Crystal record: Fe2Pt3Ni3 (Pmm2)

The starting structure is that of Ni3Fe (Pm-3m), with 1/2 of the Ni replaced by Pt in one ordered arrangement.

Method
Quantum ESPRESSO relaxed the cell in PBEsol, with GBRV 1.5 ultrasoft PBEsol pseudopotentials, cutoffs of 45 Ry for the orbitals and 360 Ry for the density, and Gaussian smearing of 0.1 eV. That geometry also served for SCAN (VASP). A copy was also relaxed with the machine-learned potential PET-OMat-S.

Computing times, on virtual CPUs of a shared server
Method | k-points | One run
PBEsol (Quantum ESPRESSO) | 10×7×7 | 4.3 min on 16 CPUs
SCAN (VASP) | 10×7×7 | not given
PET-OMat-S | n/a | under 1 s on 1 CPU
One run is the wall time to compute the 8-atom cell from scratch, at fixed geometry with those k-points, plus any analysis of its bands, orbitals and charges, which differs between methods.

The density of states is a broadened average over interpolated bands, and can be 20% or more from the value at the Fermi level itself. The spins were started parallel, and another order may lie lower. The k-mesh alone can make changes of about 3% in the density of states, so its trend here is hardly resolved.

Structure
Orthorhombic, Pmm2 (No. 25), with a = 3.642 Å, b = 5.289 Å, c = 5.240 Å
Fe 1a (0, 0, 0.993), 1b (0, 1/2, 0.519)
Ni 1b (0, 1/2, 0.984), 2h (1/2, 0.261, 0.751)
Pt 2h (1/2, 0.254, 0.240), 1a (0, 0, 0.523)

Properties
Property | PBEsol | PET-OMat-S | SCAN
Formation energy (eV/atom) | −0.150 | −0.169 | n/a
Spin moment per atom (μB) | 1.19 | n/a | 1.28
Volume per atom (Å³) | 12.62 | 13.10 | n/a
Bulk modulus (GPa) | n/a | 144 | n/a
Density of states at E_F (states/eV per atom) | 0.78 | n/a | 0.54

It has no band gap in PBEsol, and the states at the Fermi level are mainly Ni d, Fe d and Pt d. In VASP, PBEsol gives a density of states at E_F of 0.85 states/eV per atom. The force field EAM disagrees on the bulk modulus, giving 189 GPa.

Stability
At 0 K, PET-OMat-S finds no imaginary vibration in a supercell of 64 atoms.